Computed properties of TaTiN2 (Pmc21)

TaTiN2 was modelled from TaNbN2 (Pmc21; itself made from NbN by substitution) by replacing Nb by Ti.

We optimised the atoms and lattice with plane-wave r2SCAN in our DFT code, keeping the symmetry. We then ran the hybrid HSE06 (our DFT code) on the result. For comparison we relaxed it with PBEsol (our DFT code) and the machine-learned potential PET-OMAD-S.

Computing times, on virtual CPUs of a shared AMD EPYC server
Method | k-points | One run
r2SCAN (our DFT code) | 12×7×7 | 80 s on 1 CPU
r2SCAN (VASP) | 12×7×7 | not given
PBEsol (our DFT code) | 12×7×7 | 50 s on 1 CPU
OFR2 (VASP) | 12×7×7 | not given
HSE06 (our DFT code) | 10×6×6 | 80 s on 4 CPUs
PET-OMAD-S | n/a | under 1 s on 1 CPU
PBEsol+DMFT (w2dynamics) | 12×6×6 | not given
One run is the wall time to compute the 8-atom cell from scratch, at fixed geometry with those k-points, plus any analysis of its bands, orbitals and charges, which differs between methods. DMFT's k-points and times are for primitive cells, which can have fewer atoms, and one run covers its bands and all the iterations of its loop.

A machine-learned potential finds that this structure, once disturbed, distorts and gains at least 5 meV per atom. HSE06 tends to make a metal's bands too wide and its moments too large, so a GGA is often nearer to measurement. The density of states is a broadened average over interpolated bands, and can be 20% or more from the value at the Fermi level itself.

The crystal is orthorhombic, Pmc21 (No. 26), with a = 3.217 Å, b = 5.590 Å, c = 5.548 Å. Its sites are N 2b (1/2, 0.223, 0.347), 2a (0, 0.665, 0.403); Ti 2a (0, 0.681, 0.036); Ta 2b (1/2, 0.129, 0.984).

Property | r2SCAN | HSE06 | PBEsol | PET-OMAD-S
Formation energy (eV/atom) | −1.190 | n/a | −1.127 | −1.209
Volume per atom (Å³) | 12.47 | n/a | 12.29 | 12.38
Bulk modulus (GPa) | n/a | n/a | 211 | 219
Density of states at E_F (states/eV per atom) | 0.39 | 0.28 | 0.48 | n/a
Shear modulus (GPa) | n/a | n/a | 71 | 52
Debye temperature from elasticity (K) | n/a | n/a | 414 | 359
Highest phonon at Γ (cm⁻¹) | n/a | n/a | 616 | 598

It has no band gap in r2SCAN, and the states at the Fermi level are mainly Ta d and Ti d. It has none in HSE06 either. Dynamical mean-field theory (PBEsol+DMFT in w2dynamics; U = 4.6 eV and J = 0.57 eV on Ti d; a static U of 6 eV on N p) describes the paramagnet at 600 K. Such results depend on U and J, and some true Mott insulators stay metals. The paramagnet is a Fermi liquid. It has a mass enhancement of 1.0 and no large unscreened d moment.

At 0 K, PBEsol finds no imaginary vibration at the zone centre.